Relaxed structures: Mo2N

In Mo2N, every Mo atom was replaced by Ti or W. Each began in the structure of Mo2N, and the atoms and the lattice relaxed within its symmetry.

Mo2N (Pmmn), relaxed in LDA (VASP):
{"group": "Pmmn", "origin": 2, "cell": {"a": 2.854, "b": 4.147, "c": 5.863}, "sites": [["Mo", "2a", 0.25, 0.25, 0.3398], ["Mo", "2a", 0.25, 0.25, 0.8832], ["N", "2b", 0.25, 0.75, 0.3779]]}

Mo2N (Pmmn), relaxed in mBEEF (VASP):
{"group": "Pmmn", "origin": 2, "cell": {"a": 2.866, "b": 4.164, "c": 5.923}, "sites": [["Mo", "2a", 0.25, 0.25, 0.3347], ["Mo", "2a", 0.25, 0.25, 0.8842], ["N", "2b", 0.25, 0.75, 0.3784]]}

Mo2N (Pmmn), relaxed in r2SCAN+SOC (our DFT code):
{"group": "Pmmn", "origin": 2, "cell": {"a": 2.878, "b": 4.189, "c": 5.948}, "sites": [["Mo", "2a", 0.25, 0.25, 0.3355], ["Mo", "2a", 0.25, 0.25, 0.8834], ["N", "2b", 0.25, 0.75, 0.3792]]}

Mo2N (Pmmn), relaxed in HSE06 (our DFT code):
{"group": "Pmmn", "origin": 2, "cell": {"a": 2.864, "b": 4.16, "c": 5.893}, "sites": [["Mo", "2a", 0.25, 0.25, 0.336], ["Mo", "2a", 0.25, 0.25, 0.883], ["N", "2b", 0.25, 0.75, 0.3794]]}

Mo2N (Pmmn), relaxed in HSEsol (our DFT code):
{"group": "Pmmn", "origin": 2, "cell": {"a": 2.847, "b": 4.14, "c": 5.86}, "sites": [["Mo", "2a", 0.25, 0.25, 0.3369], ["Mo", "2a", 0.25, 0.25, 0.8829], ["N", "2b", 0.25, 0.75, 0.3795]]}

Ti2N (Pmmn), relaxed in PBEsol (our DFT code):
{"group": "Pmmn", "origin": 2, "cell": {"a": 2.995, "b": 4.118, "c": 5.935}, "sites": [["N", "2b", 0.25, 0.75, 0.3661], ["Ti", "2a", 0.25, 0.25, 0.3927], ["Ti", "2a", 0.25, 0.25, 0.8676]]}

Ti2N (Pmmn), relaxed in LDA (VASP):
{"group": "Pmmn", "origin": 2, "cell": {"a": 2.974, "b": 4.094, "c": 5.88}, "sites": [["N", "2b", 0.25, 0.75, 0.3656], ["Ti", "2a", 0.25, 0.25, 0.3923], ["Ti", "2a", 0.25, 0.25, 0.8692]]}

Ti2N (Pmmn), relaxed in r2SCAN+SOC (our DFT code):
{"group": "Pmmn", "origin": 2, "cell": {"a": 3.015, "b": 4.137, "c": 6.0}, "sites": [["N", "2b", 0.25, 0.75, 0.3675], ["Ti", "2a", 0.25, 0.25, 0.3917], ["Ti", "2a", 0.25, 0.25, 0.8664]]}

Ti2N (Pmmn), relaxed in HSE06 (our DFT code):
{"group": "Pmmn", "origin": 2, "cell": {"a": 3.006, "b": 4.097, "c": 5.991}, "sites": [["N", "2b", 0.25, 0.75, 0.3664], ["Ti", "2a", 0.25, 0.25, 0.3934], ["Ti", "2a", 0.25, 0.25, 0.8646]]}

Ti2N (Pmmn), relaxed in HSEsol (our DFT code):
{"group": "Pmmn", "origin": 2, "cell": {"a": 2.986, "b": 4.072, "c": 5.942}, "sites": [["N", "2b", 0.25, 0.75, 0.3661], ["Ti", "2a", 0.25, 0.25, 0.3935], ["Ti", "2a", 0.25, 0.25, 0.865]]}

W2N (Pmmn), relaxed in r2SCAN (our DFT code):
{"group": "Pmmn", "origin": 2, "cell": {"a": 2.875, "b": 4.186, "c": 6.021}, "sites": [["N", "2b", 0.25, 0.75, 0.384], ["W", "2a", 0.25, 0.25, 0.3303], ["W", "2a", 0.25, 0.25, 0.8851]]}

W2N (Pmmn), relaxed in PBEsol (our DFT code):
{"group": "Pmmn", "origin": 2, "cell": {"a": 2.87, "b": 4.17, "c": 5.977}, "sites": [["N", "2b", 0.25, 0.75, 0.3827], ["W", "2a", 0.25, 0.25, 0.3336], ["W", "2a", 0.25, 0.25, 0.8848]]}

W2N (Pmmn), relaxed in LDA (VASP):
{"group": "Pmmn", "origin": 2, "cell": {"a": 2.857, "b": 4.156, "c": 5.943}, "sites": [["N", "2b", 0.25, 0.75, 0.3826], ["W", "2a", 0.25, 0.25, 0.3332], ["W", "2a", 0.25, 0.25, 0.8856]]}

W2N (Pmmn), relaxed in mBEEF (VASP):
{"group": "Pmmn", "origin": 2, "cell": {"a": 2.859, "b": 4.143, "c": 5.99}, "sites": [["N", "2b", 0.25, 0.75, 0.3824], ["W", "2a", 0.25, 0.25, 0.3289], ["W", "2a", 0.25, 0.25, 0.8869]]}

W2N (Pmmn), relaxed in r2SCAN+SOC (our DFT code):
{"group": "Pmmn", "origin": 2, "cell": {"a": 2.871, "b": 4.186, "c": 6.028}, "sites": [["N", "2b", 0.25, 0.75, 0.385], ["W", "2a", 0.25, 0.25, 0.3298], ["W", "2a", 0.25, 0.25, 0.8843]]}

W2N (Pmmn), relaxed in HSE06 (our DFT code):
{"group": "Pmmn", "origin": 2, "cell": {"a": 2.866, "b": 4.174, "c": 5.98}, "sites": [["N", "2b", 0.25, 0.75, 0.3844], ["W", "2a", 0.25, 0.25, 0.332], ["W", "2a", 0.25, 0.25, 0.8836]]}

W2N (Pmmn), relaxed in HSEsol (our DFT code):
{"group": "Pmmn", "origin": 2, "cell": {"a": 2.851, "b": 4.154, "c": 5.944}, "sites": [["N", "2b", 0.25, 0.75, 0.3843], ["W", "2a", 0.25, 0.25, 0.3329], ["W", "2a", 0.25, 0.25, 0.8836]]}

Ti2N (Pmmn), held on the lattice of Mo2N, relaxed in r2SCAN (our DFT code):
{"group": "Pmmn", "origin": 2, "cell": {"a": 2.879, "b": 4.189, "c": 5.946}, "sites": [["N", "2b", 0.25, 0.75, 0.3695], ["Ti", "2a", 0.25, 0.25, 0.3869], ["Ti", "2a", 0.25, 0.25, 0.8725]]}

Ti2N (Pmmn), held on the lattice of Mo2N, relaxed in PBEsol (our DFT code):
{"group": "Pmmn", "origin": 2, "cell": {"a": 2.868, "b": 4.167, "c": 5.893}, "sites": [["N", "2b", 0.25, 0.75, 0.3678], ["Ti", "2a", 0.25, 0.25, 0.3882], ["Ti", "2a", 0.25, 0.25, 0.8735]]}

Ti2N (Pmmn), held on the lattice of Mo2N, relaxed in LDA (VASP):
{"group": "Pmmn", "origin": 2, "cell": {"a": 2.854, "b": 4.147, "c": 5.863}, "sites": [["N", "2b", 0.25, 0.75, 0.3673], ["Ti", "2a", 0.25, 0.25, 0.3881], ["Ti", "2a", 0.25, 0.25, 0.8746]]}

Ti2N (Pmmn), held on the lattice of Mo2N, relaxed in r2SCAN+SOC (our DFT code):
{"group": "Pmmn", "origin": 2, "cell": {"a": 2.879, "b": 4.189, "c": 5.948}, "sites": [["N", "2b", 0.25, 0.75, 0.3696], ["Ti", "2a", 0.25, 0.25, 0.3869], ["Ti", "2a", 0.25, 0.25, 0.8725]]}

Ti2N (Pmmn), held on the lattice of Mo2N, relaxed in HSE06 (our DFT code):
{"group": "Pmmn", "origin": 2, "cell": {"a": 2.864, "b": 4.16, "c": 5.893}, "sites": [["N", "2b", 0.25, 0.75, 0.3693], ["Ti", "2a", 0.25, 0.25, 0.3873], ["Ti", "2a", 0.25, 0.25, 0.871]]}

Ti2N (Pmmn), held on the lattice of Mo2N, relaxed in HSEsol (our DFT code):
{"group": "Pmmn", "origin": 2, "cell": {"a": 2.847, "b": 4.14, "c": 5.859}, "sites": [["N", "2b", 0.25, 0.75, 0.369], ["Ti", "2a", 0.25, 0.25, 0.3875], ["Ti", "2a", 0.25, 0.25, 0.8713]]}
